Relaxed structures: ZrNbSi2

In ZrNbSi2, every Zr atom was replaced by V, Ni or Hf. Each began in the structure of ZrNbSi2, and the atoms and the lattice relaxed within its symmetry.

VNbSi2 (Pmmm), unstable to distortion according to a learned potential, relaxed in PBEsol (VASP):
{"group": "Pmmm", "cell": {"a": 3.383, "b": 3.781, "c": 4.403}, "sites": [["Nb", "1c", 0, 0, 0.5], ["Si", "1e", 0, 0.5, 0], ["Si", "1h", 0.5, 0.5, 0.5], ["V", "1b", 0.5, 0, 0]]}

VNbSi2 (Pmmm), held on the lattice of ZrNbSi2, relaxed in PBEsol (VASP):
{"group": "Pmmm", "cell": {"a": 3.706, "b": 3.808, "c": 4.663}, "sites": [["Nb", "1c", 0, 0, 0.5], ["Si", "1e", 0, 0.5, 0], ["Si", "1h", 0.5, 0.5, 0.5], ["V", "1b", 0.5, 0, 0]]}
